Relaxed structures: KMg4Bi3

In KMg4Bi3, every Mg atom was replaced by Cu, Zn or Hg. Each began in the structure of KMg4Bi3, and the atoms and the lattice relaxed within its symmetry.

KMg4Bi3 (P4/mmm), relaxed in r2SCAN (VASP):
{"group": "P4/mmm", "cell": {"a": 4.763, "c": 11.269}, "sites": [["Bi", "1b", 0, 0, 0.5], ["Bi", "2h", 0.5, 0.5, 0.1873], ["K", "1a", 0, 0, 0], ["Mg", "4i", 0, 0.5, 0.3332]]}

KMg4Bi3 (P4/mmm), relaxed in PBEsol (VASP):
{"group": "P4/mmm", "cell": {"a": 4.744, "c": 11.103}, "sites": [["Bi", "1b", 0, 0, 0.5], ["Bi", "2h", 0.5, 0.5, 0.1796], ["K", "1a", 0, 0, 0], ["Mg", "4i", 0, 0.5, 0.3305]]}

KMg4Bi3 (P4/mmm), relaxed in r2SCAN+D3(BJ) (VASP):
{"group": "P4/mmm", "cell": {"a": 4.734, "c": 11.154}, "sites": [["Bi", "1b", 0, 0, 0.5], ["Bi", "2h", 0.5, 0.5, 0.1825], ["K", "1a", 0, 0, 0], ["Mg", "4i", 0, 0.5, 0.3317]]}

KMg4Bi3 (P4/mmm), relaxed in TM (VASP):
{"group": "P4/mmm", "cell": {"a": 4.704, "c": 11.108}, "sites": [["Bi", "1b", 0, 0, 0.5], ["Bi", "2h", 0.5, 0.5, 0.1777], ["K", "1a", 0, 0, 0], ["Mg", "4i", 0, 0.5, 0.3305]]}

KMg4Bi3 (P4/mmm), relaxed in WC (SIESTA):
{"group": "P4/mmm", "cell": {"a": 4.749, "c": 11.189}, "sites": [["Bi", "1b", 0, 0, 0.5], ["Bi", "2h", 0.5, 0.5, 0.1771], ["K", "1a", 0, 0, 0], ["Mg", "4i", 0, 0.5, 0.3295]]}

KCu4Bi3 (P4/mmm), relaxed in PBEsol (VASP):
{"group": "P4/mmm", "cell": {"a": 3.635, "c": 13.498}, "sites": [["Bi", "1b", 0, 0, 0.5], ["Bi", "2h", 0.5, 0.5, 0.1937], ["Cu", "4i", 0, 0.5, 0.3441], ["K", "1a", 0, 0, 0]]}

KCu4Bi3 (P4/mmm), relaxed in WC (SIESTA):
{"group": "P4/mmm", "cell": {"a": 3.608, "c": 13.661}, "sites": [["Bi", "1b", 0, 0, 0.5], ["Bi", "2h", 0.5, 0.5, 0.1911], ["Cu", "4i", 0, 0.5, 0.3438], ["K", "1a", 0, 0, 0]]}

KZn4Bi3 (P4/mmm), unstable to distortion according to a learned potential, relaxed in PBEsol (VASP):
{"group": "P4/mmm", "cell": {"a": 4.486, "c": 10.833}, "sites": [["Bi", "1b", 0, 0, 0.5], ["Bi", "2h", 0.5, 0.5, 0.1865], ["K", "1a", 0, 0, 0], ["Zn", "4i", 0, 0.5, 0.3357]]}

KZn4Bi3 (P4/mmm), unstable to distortion according to a learned potential, relaxed in WC (SIESTA):
{"group": "P4/mmm", "cell": {"a": 4.492, "c": 10.524}, "sites": [["Bi", "1b", 0, 0, 0.5], ["Bi", "2h", 0.5, 0.5, 0.18], ["K", "1a", 0, 0, 0], ["Zn", "4i", 0, 0.5, 0.3327]]}

KHg4Bi3 (P4/mmm), relaxed in r2SCAN+D3(BJ) (VASP):
{"group": "P4/mmm", "cell": {"a": 5.724, "c": 7.718}, "sites": [["Bi", "1b", 0, 0, 0.5], ["Bi", "2h", 0.5, 0.5, 0.1953], ["Hg", "4i", 0, 0.5, 0.3048], ["K", "1a", 0, 0, 0]]}

KHg4Bi3 (P4/mmm), relaxed in TM (VASP):
{"group": "P4/mmm", "cell": {"a": 5.718, "c": 7.602}, "sites": [["Bi", "1b", 0, 0, 0.5], ["Bi", "2h", 0.5, 0.5, 0.1984], ["Hg", "4i", 0, 0.5, 0.3041], ["K", "1a", 0, 0, 0]]}
